Relaxed structures: Nb2Pt

The outermost plane of Nb on both faces of a (101) film of Nb2Pt was replaced by V, Hf or Ta. The film has 18 atoms in its cell. They relaxed, at the in-plane lattice that an earlier step gave it.

A (101) film of Nb2Pt, about 12 Å thick, relaxed in PBEsol:
18
Lattice="5.1787 0 0 -1.2869 5.0163 0 0 0 23.7956" pbc="T T F"
Pt 3.277 1.477 6.835
Nb 1.927 3.896 6.756
Nb 0.601 0.673 7.427
Nb -0.662 3.343 8.509
Pt 1.944 2.486 8.89
Nb 3.345 0.207 9.29
Nb 0.559 0.776 10.496
Pt 0.679 3.483 10.899
Nb 3.271 2.724 11.285
Nb 3.257 0.247 12.511
Pt -0.617 4.505 12.897
Nb 0.79 2.195 13.3
Nb 3.183 2.765 14.506
Pt 4.584 0.485 14.905
Nb 0.724 4.645 15.286
Nb 0.748 2.298 16.368
Pt 3.251 1.495 16.96
Nb 3.313 4.091 17.04

A (101) film of Nb2Pt, about 12 Å thick, relaxed in r2SCAN:
18
Lattice="5.1787 0 0 -1.2869 5.0163 0 0 0 23.7956" pbc="T T F"
Nb 2.2 3.864 6.642
Pt 3.23 1.414 6.763
Nb 0.594 0.721 7.36
Nb -0.651 3.35 8.48
Pt 1.948 2.505 8.837
Nb 3.362 0.216 9.267
Nb 0.56 0.777 10.474
Pt 0.695 3.488 10.894
Nb 3.277 2.724 11.256
Nb 3.25 0.247 12.539
Pt -0.633 4.5 12.902
Nb 0.789 2.194 13.322
Nb 3.165 2.755 14.529
Pt 4.58 0.466 14.958
Nb 0.713 4.638 15.316
Nb 0.755 2.251 16.435
Pt 3.298 1.558 17.033
Nb 3.041 4.124 17.153

A (101) film of Nb2Pt, about 12 Å thick, with V for the outermost Nb, spin-polarized, relaxed in PBEsol:
18
Lattice="5.1787 0 0 -1.2869 5.0163 0 0 0 23.2832" pbc="T T F"
Pt 3.341 1.489 6.615
V 2.226 3.972 6.599
Nb 0.648 0.715 7.175
Nb -0.673 3.352 8.316
Pt 1.937 2.504 8.611
Nb 3.361 0.211 9.012
Nb 0.563 0.782 10.239
Pt 0.694 3.494 10.651
Nb 3.266 2.719 11.02
Nb 3.261 0.253 12.263
Pt -0.632 4.494 12.632
Nb 0.786 2.189 13.044
Nb 3.166 2.761 14.271
Pt 4.591 0.467 14.672
Nb 0.735 4.636 14.967
Nb 0.701 2.257 16.108
Pt 3.187 1.482 16.668
V 3.014 4.016 16.684

A (101) film of Nb2Pt, about 12 Å thick, with V for the outermost Nb, spin-polarized, relaxed in r2SCAN:
18
Lattice="5.1787 0 0 -1.2869 5.0163 0 0 0 23.2832" pbc="T T F"
Pt 3.361 1.499 6.534
V 2.16 3.937 6.455
Nb 0.662 0.71 7.088
Nb -0.687 3.347 8.289
Pt 1.923 2.477 8.581
Nb 3.372 0.194 8.945
Nb 0.548 0.785 10.232
Pt 0.698 3.508 10.633
Nb 3.265 2.711 11.013
Nb 3.263 0.26 12.27
Pt -0.636 4.48 12.65
Nb 0.801 2.186 13.051
Nb 3.156 2.777 14.338
Pt 4.605 0.495 14.702
Nb 0.749 4.64 14.994
Nb 0.687 2.261 16.195
Pt 3.166 1.473 16.749
V 3.081 4.051 16.829

A (101) film of Nb2Pt, about 12 Å thick, with Hf for the outermost Nb, relaxed in PBEsol:
18
Lattice="5.1787 0 0 -1.2869 5.0163 0 0 0 23.2832" pbc="T T F"
Hf 1.985 3.808 6.31
Pt 3.297 1.402 6.584
Nb 0.629 0.697 7.161
Nb -0.691 3.347 8.315
Pt 1.929 2.513 8.6
Nb 3.36 0.213 9.042
Nb 0.558 0.791 10.24
Pt 0.688 3.495 10.647
Nb 3.263 2.729 11.02
Nb 3.265 0.242 12.263
Pt -0.626 4.493 12.636
Nb 0.79 2.181 13.043
Nb 3.168 2.758 14.241
Pt 4.599 0.459 14.683
Nb 0.753 4.641 14.969
Nb 0.72 2.274 16.122
Pt 3.231 1.569 16.7
Hf 3.256 4.18 16.973

A (101) film of Nb2Pt, about 12 Å thick, with Hf for the outermost Nb, relaxed in r2SCAN:
18
Lattice="5.1787 0 0 -1.2869 5.0163 0 0 0 23.2832" pbc="T T F"
Hf 2.016 3.793 6.234
Pt 3.302 1.39 6.508
Nb 0.641 0.696 7.082
Nb -0.694 3.355 8.278
Pt 1.924 2.514 8.552
Nb 3.365 0.218 9
Nb 0.559 0.793 10.227
Pt 0.692 3.499 10.633
Nb 3.262 2.727 11.008
Nb 3.266 0.244 12.275
Pt -0.63 4.489 12.65
Nb 0.79 2.179 13.056
Nb 3.163 2.754 14.283
Pt 4.604 0.458 14.731
Nb 0.756 4.633 15.005
Nb 0.707 2.276 16.201
Pt 3.225 1.581 16.775
Hf 3.225 4.194 17.05

A (101) film of Nb2Pt, about 12 Å thick, with Ta for the outermost Nb, relaxed in PBEsol:
18
Lattice="5.1787 0 0 -1.2869 5.0163 0 0 0 23.2832" pbc="T T F"
Ta 2.19 3.899 6.506
Pt 3.226 1.439 6.562
Nb 0.595 0.723 7.166
Nb -0.638 3.343 8.247
Pt 1.956 2.498 8.634
Nb 3.361 0.209 9.052
Nb 0.562 0.773 10.226
Pt 0.689 3.477 10.652
Nb 3.282 2.728 11.014
Nb 3.246 0.243 12.269
Pt -0.627 4.511 12.631
Nb 0.786 2.199 13.057
Nb 3.166 2.763 14.231
Pt 4.572 0.473 14.649
Nb 0.699 4.644 15.036
Nb 0.754 2.249 16.118
Pt 3.301 1.533 16.721
Ta 3.05 4.089 16.777

A (101) film of Nb2Pt, about 12 Å thick, with Ta for the outermost Nb, relaxed in r2SCAN:
18
Lattice="5.1787 0 0 -1.2869 5.0163 0 0 0 23.2832" pbc="T T F"
Ta 2.194 3.882 6.43
Pt 3.23 1.427 6.493
Nb 0.605 0.718 7.077
Nb -0.646 3.358 8.221
Pt 1.945 2.499 8.583
Nb 3.367 0.215 9.011
Nb 0.56 0.776 10.216
Pt 0.698 3.486 10.64
Nb 3.281 2.724 10.998
Nb 3.247 0.247 12.286
Pt -0.636 4.501 12.643
Nb 0.789 2.195 13.067
Nb 3.161 2.756 14.272
Pt 4.583 0.473 14.7
Nb 0.708 4.63 15.063
Nb 0.744 2.253 16.206
Pt 3.297 1.545 16.79
Ta 3.047 4.105 16.853
